Computed properties of YNbSe4 (C2/c)

This crystal was modelled from YNbO4 (C2/c) by replacing O by Se.

How was it computed?
The geometry is from r2SCAN (our DFT code, 500 eV cutoff) under symmetry constraints. Single-point runs followed with the hybrid HSE06 (our DFT code). Values from PBEsol (our DFT code) and the machine-learned potential MACE-MPA-0 follow a separate relaxation.

Computing times, on virtual CPUs of a shared AMD EPYC server
Method | k-points | One run
r2SCAN (our DFT code) | 6×6×7 | 1.9 min on 2 CPUs
r2SCAN (VASP) | 6×6×7 | not given
PBEsol (our DFT code) | 6×6×7 | 2.3 min on 1 CPU
TPSS (VASP) | 6×6×7 | not given
mTASK (VASP) | 6×6×7 | not given
HSE06 (our DFT code) | 3×3×4 | 2 min on 2 CPUs
MACE-MPA-0 | n/a | under 1 s on 1 CPU
One run is the wall time to compute the 12-atom cell from scratch, at fixed geometry with those k-points, plus any analysis of its bands, orbitals and charges, which differs between methods.

The density of states is a broadened average over interpolated bands, and can be 20% or more from the value at the Fermi level itself.

What does the calculation predict?
Property | r2SCAN | HSE06 | PBEsol | MACE-MPA-0
Band gap (eV) | 0.09 | 0.34 | 0.00 | n/a
Formation energy (eV/atom) | −1.303 | n/a | −1.108 | −1.056
Volume per atom (Å³) | 24.93 | n/a | 23.86 | 25.22
Bulk modulus (GPa) | n/a | n/a | 68 | 48
Density of states within 0.4 eV of E_F (states/eV per atom) | n/a | n/a | 0.18 | n/a
Shear modulus (GPa) | n/a | n/a | 27 | 9

What is known of its stability?
At 0 K, PBEsol finds no imaginary vibration at the zone centre, though MACE-MPA-0 finds it unstable, with imaginary vibration at the zone centre (down to 27i cm⁻¹).

Where are the atoms?
The crystal is monoclinic (C2/c). Its primitive cell in extended XYZ format, in Å:
12
Lattice="4.0799 -7.0782 0.0264 4.0799 7.0782 0.0264 -3.8647 0 5.1537" pbc="T T T"
Se 2.728 -2.959 3.199
Se 1.567 2.959 2.008
Se -0.366 -2.959 4.585
Se 4.661 2.959 0.622
Se 5.249 -0.488 1.267
Se -0.954 0.488 3.939
Se 0.979 -0.488 1.362
Se 3.316 0.488 3.844
Y 3.114 -5.255 1.315
Y 1.181 5.255 3.892
Nb 3.114 1.198 1.315
Nb 1.181 -1.198 3.892